Computed properties of MnCuGa2 (P4/mmm)

MnCuGa2 was built from MnRuGa2 (Pmmm; itself made from MnGa by substitution) by replacing Ru by Cu.

How was it computed?
The geometry is from PBEsol (VASP, 500 eV cutoff) under symmetry constraints. Single-point runs followed with MS2 (VASP). Values from the machine-learned potential PET-OMat-S follow a separate relaxation.

Computing times, on virtual CPUs of a shared server
Method | k-points | One run
PBEsol (VASP) | 13×13×7 | 4.5 min on 2 CPUs
MS2 (VASP) | 13×13×7 | 8.9 min on 8 CPUs
PET-OMat-S | n/a | under 1 s on 1 CPU
One run is the wall time to compute the 4-atom cell from scratch, at fixed geometry with those k-points, plus any analysis of its bands, orbitals and charges, which differs between methods.

The cell's proportions changed by 35% as it relaxed. The density of states is a broadened average over interpolated bands, and can be 20% or more from the value at the Fermi level itself. The formation energy's elemental references include antiferromagnetic fcc Mn. The Fermi velocity is from interpolated bands, which at times puts it 10 to 20% too low. Bulk MnCuGa2 was computed with parallel spins. At its relaxed geometry under PBEsol, the lower of two antiparallel starts ends about 15 meV per magnetic atom higher, and no other order was tried.

Where are the atoms?
data_MnCuGa2
_symmetry_space_group_name_H-M 'P4/mmm'
_symmetry_Int_Tables_number 123
_cell_length_a 2.685
_cell_length_b 2.685
_cell_length_c 7.177
_cell_angle_alpha 90
_cell_angle_beta 90
_cell_angle_gamma 90
loop_
_atom_site_label
_atom_site_fract_x
_atom_site_fract_y
_atom_site_fract_z
Mn1 0.5 0.5 0
Ga1 0 0 0.2457
Cu1 0.5 0.5 0.5

What is known of its stability?
At 0 K, PET-OMat-S finds no imaginary vibration in a supercell of 64 atoms.

What does the calculation predict?
Formation energy (eV/atom): PBEsol gives −0.096, PET-OMat-S gives −0.090
Spin moment per atom (μB): PBEsol gives 0.59, MS2 gives 0.62
Volume per atom (Å³): PBEsol gives 12.93, PET-OMat-S gives 13.53
Bulk modulus (GPa): PET-OMat-S gives 111
Density of states at E_F (states/eV per atom): PBEsol gives 0.39, MS2 gives 0.34
Mean Fermi velocity (10⁵ m/s): PBEsol gives 5.0, MS2 gives 5.8

It has no band gap in PBEsol, and the states at the Fermi level are mainly Mn d.